Relaxed structures: Y2Ta2C3

One point defect at a time was put into Y2Ta2C3: C vacancy (next to 2 Ta); C vacancy (next to 3 Ta and 3 Y); Y-on-Ta antisite. The perfect cell has 35 atoms. Its lattice was held, and the atoms relaxed.

Y2Ta2C3 (P-1), relaxed in r2SCAN:
{"group": "P-1", "cell": {"a": 3.388, "b": 5.784, "c": 6.102, "alpha": 72.09, "beta": 73.88, "gamma": 90.0}, "sites": [["C", "1a", 0, 0, 0], ["C", "2i", 0.2546, 0.7291, 0.4911], ["Ta", "2i", 0.1482, 0.3341, 0.7036], ["Y", "2i", 0.3893, 0.1657, 0.2218]]}

Y2Ta2C3 (P-1), relaxed in PBEsol:
{"group": "P-1", "cell": {"a": 3.36, "b": 5.735, "c": 6.042, "alpha": 107.59, "beta": 106.14, "gamma": 90.0}, "sites": [["C", "1a", 0, 0, 0], ["C", "2i", 0.2539, 0.7303, 0.5076], ["Ta", "2i", 0.1479, 0.3353, 0.2959], ["Y", "2i", 0.3887, 0.1641, 0.777]]}

A neutral C vacancy (next to 2 Ta) in Y2Ta2C3 (P-1), 35-atom cell, relaxed in r2SCAN:
{"group": "P-1", "cell": {"a": 7.759, "b": 8.482, "c": 8.91, "alpha": 80.99, "beta": 70.05, "gamma": 87.98}, "sites": [["C", "2i", 0.0683, 0.5558, 0.2818], ["C", "2i", 0.1355, 0.6475, 0.9169], ["C", "2i", 0.1971, 0.1969, 0.1982], ["C", "2i", 0.2637, 0.755, 0.487], ["C", "2i", 0.333, 0.8436, 0.1151], ["C", "2i", 0.3981, 0.3997, 0.4014], ["C", "2i", 0.4642, 0.9559, 0.6852], ["Ta", "2i", 0.0745, 0.7636, 0.1214], ["Ta", "2i", 0.1264, 0.4176, 0.0843], ["Ta", "2i", 0.2714, 0.9763, 0.3124], ["Ta", "2i", 0.331, 0.6231, 0.2904], ["Ta", "2i", 0.4721, 0.1768, 0.5132], ["Y", "2i", 0.0791, 0.3004, 0.4631], ["Y", "2i", 0.1273, 0.899, 0.7303], ["Y", "2i", 0.2783, 0.5012, 0.6671], ["Y", "2i", 0.3272, 0.0991, 0.931], ["Y", "2i", 0.4771, 0.7034, 0.866]]}

A neutral C vacancy (next to 2 Ta) in Y2Ta2C3 (P-1), 35-atom cell, relaxed in PBEsol:
{"group": "P-1", "cell": {"a": 7.687, "b": 8.428, "c": 8.835, "alpha": 81.15, "beta": 69.85, "gamma": 88.06}, "sites": [["C", "2i", 0.0666, 0.5562, 0.2829], ["C", "2i", 0.137, 0.6475, 0.9159], ["C", "2i", 0.1966, 0.197, 0.1983], ["C", "2i", 0.2623, 0.7552, 0.4881], ["C", "2i", 0.3352, 0.8437, 0.1136], ["C", "2i", 0.3982, 0.3998, 0.4014], ["C", "2i", 0.4628, 0.9558, 0.6864], ["Ta", "2i", 0.0739, 0.7654, 0.1212], ["Ta", "2i", 0.1273, 0.4191, 0.0837], ["Ta", "2i", 0.2706, 0.976, 0.3136], ["Ta", "2i", 0.3315, 0.6237, 0.289], ["Ta", "2i", 0.471, 0.1765, 0.514], ["Y", "2i", 0.0786, 0.302, 0.4626], ["Y", "2i", 0.1278, 0.8977, 0.7313], ["Y", "2i", 0.2782, 0.5024, 0.6662], ["Y", "2i", 0.3276, 0.0976, 0.9318], ["Y", "2i", 0.4774, 0.7043, 0.8653]]}

A neutral C vacancy (next to 3 Ta and 3 Y) in Y2Ta2C3 (P-1), 35-atom cell, relaxed in r2SCAN:
34
Lattice="-5.8621 5.0826 0.0022 -4.0126 -5.0826 -5.4785 -1.8495 -6.7768 5.4807" pbc="T T T"
C -9.832 0.003 -5.441
Y -5.627 -3.395 -4.546
C -7.515 -1.707 -3.971
Ta -8.749 -0.005 -3.66
Ta -8.769 -3.393 -3.632
Ta -6.926 -1.818 -1.855
Ta -6.917 1.823 -1.856
Ta -6.974 -5.062 -1.83
C -8.217 -6.78 -1.492
C -8.268 -3.415 -1.472
C -2.392 -1.661 -1.485
Y -4.282 -6.824 -0.906
Y -10.111 -5.082 -0.899
Y -4.295 -3.352 -0.923
Y -4.269 0.01 -0.909
C -5.874 -8.471 0.002
C -5.846 -5.092 -0.007
C -5.879 -1.691 -0.009
C -5.886 1.697 -0.015
Y -7.471 -6.777 0.92
Y -7.479 -3.384 0.925
Y -1.617 -1.694 0.913
Y -7.432 0.001 0.924
C -3.478 -6.766 1.472
C -9.357 -5.073 1.513
C -3.494 -3.395 1.473
C -3.486 -0.002 1.479
Ta -4.754 -8.467 1.845
Ta -4.734 -5.09 1.82
Ta -4.735 -1.686 1.839
Ta -2.962 -6.777 3.652
Ta -2.972 -3.404 3.651
C -4.219 -5.086 3.991
Y -6.117 -3.391 4.564

A neutral C vacancy (next to 3 Ta and 3 Y) in Y2Ta2C3 (P-1), 35-atom cell, relaxed in PBEsol:
34
Lattice="-5.8041 5.0404 -0.0131 -3.9871 -5.0404 -5.4528 -1.817 -6.7205 5.4398" pbc="T T T"
C -9.75 0.002 -5.435
Y -5.589 -3.365 -4.545
C -7.438 -1.688 -3.973
Ta -8.681 -0.004 -3.653
Ta -8.698 -3.361 -3.625
Ta -6.863 -1.783 -1.865
Ta -6.852 1.793 -1.868
Ta -6.909 -5.024 -1.843
C -8.155 -6.724 -1.494
C -8.195 -3.382 -1.477
C -2.384 -1.653 -1.471
Y -4.237 -6.765 -0.901
Y -10.008 -5.041 -0.909
Y -4.248 -3.323 -0.918
Y -4.223 0.009 -0.902
C -5.814 -8.399 -0.013
C -5.787 -5.049 -0.024
C -5.82 -1.676 -0.022
C -5.828 1.68 -0.029
Y -7.401 -6.722 0.883
Y -7.406 -3.359 0.889
Y -1.604 -1.678 0.893
Y -7.361 0.001 0.891
C -3.431 -6.712 1.45
C -3.442 -3.368 1.446
C -9.248 -5.035 1.469
C -3.44 -0.001 1.455
Ta -4.707 -8.398 1.827
Ta -4.688 -5.045 1.804
Ta -4.691 -1.677 1.821
Ta -2.921 -6.721 3.616
Ta -2.925 -3.375 3.609
C -4.179 -5.044 3.961
Y -6.035 -3.364 4.53

A neutral Y-on-Ta antisite in Y2Ta2C3 (P-1), 35-atom cell, relaxed in r2SCAN:
35
Lattice="-5.8621 5.0826 0.0022 -4.0126 -5.0826 -5.4785 -1.8495 -6.7768 5.4807" pbc="T T T"
Y -5.637 -3.386 -4.628
C -7.431 -1.841 -3.969
Ta -8.71 -3.42 -3.649
Y -8.947 -0.006 -3.582
Ta -6.96 -5.125 -1.824
Ta -6.965 -1.689 -1.817
Ta -6.978 1.676 -1.817
C -8.26 -6.779 -1.45
C -8.188 -3.399 -1.497
C -2.386 -1.695 -1.504
C -8.167 -0.004 -1.356
Y -4.257 -6.783 -0.867
Y -10.113 -5.079 -0.913
Y -4.247 -3.383 -0.858
Y -4.275 0 -0.912
C -5.863 -8.474 -0.004
C -5.866 -5.089 0.014
C -5.838 -1.7 0.013
C -5.845 1.711 0.013
Y -7.505 -6.778 0.936
Y -7.442 -3.381 0.903
Y -1.653 -1.711 0.862
Y -7.447 0.005 0.962
C -3.5 -6.752 1.453
C -9.289 -4.943 1.503
C -3.472 -3.381 1.487
C -3.476 -0.024 1.482
Ta -4.714 -8.46 1.819
Ta -4.749 -5.054 1.832
Ta -4.74 -1.7 1.837
Ta -3.016 -6.752 3.604
Ta -2.972 -3.359 3.648
C -4.241 -5.065 3.985
Y -6.107 -3.39 4.566
C -1.905 -6.772 5.286

A neutral Y-on-Ta antisite in Y2Ta2C3 (P-1), 35-atom cell, relaxed in PBEsol:
35
Lattice="-5.8041 5.0404 -0.0131 -3.9871 -5.0404 -5.4528 -1.817 -6.7205 5.4398" pbc="T T T"
Y -5.596 -3.359 -4.621
C -7.365 -1.814 -3.968
Ta -8.644 -3.39 -3.642
Y -8.884 -0.006 -3.569
Ta -6.894 -5.076 -1.836
Ta -6.896 -1.679 -1.83
Ta -6.907 1.667 -1.831
C -8.189 -6.722 -1.46
C -8.129 -3.369 -1.499
C -2.377 -1.682 -1.493
C -8.095 -0.004 -1.365
Y -4.21 -6.728 -0.866
Y -10.011 -5.036 -0.923
Y -4.201 -3.354 -0.855
Y -4.226 0.001 -0.907
C -5.808 -8.402 -0.019
C -5.807 -5.048 -0.005
C -5.782 -1.685 0
C -5.785 1.695 -0.003
Y -1.634 -1.697 0.842
Y -7.434 -6.721 0.899
Y -7.37 -3.352 0.869
Y -7.372 0.005 0.928
C -3.448 -6.699 1.427
C -9.19 -4.912 1.463
C -3.425 -3.354 1.463
C -3.421 -0.021 1.458
Ta -4.673 -8.388 1.8
Ta -4.702 -5.016 1.813
Ta -4.691 -1.684 1.82
Ta -2.969 -6.7 3.563
Ta -2.927 -3.335 3.609
C -4.197 -5.024 3.953
Y -6.03 -3.362 4.531
C -1.867 -6.717 5.251
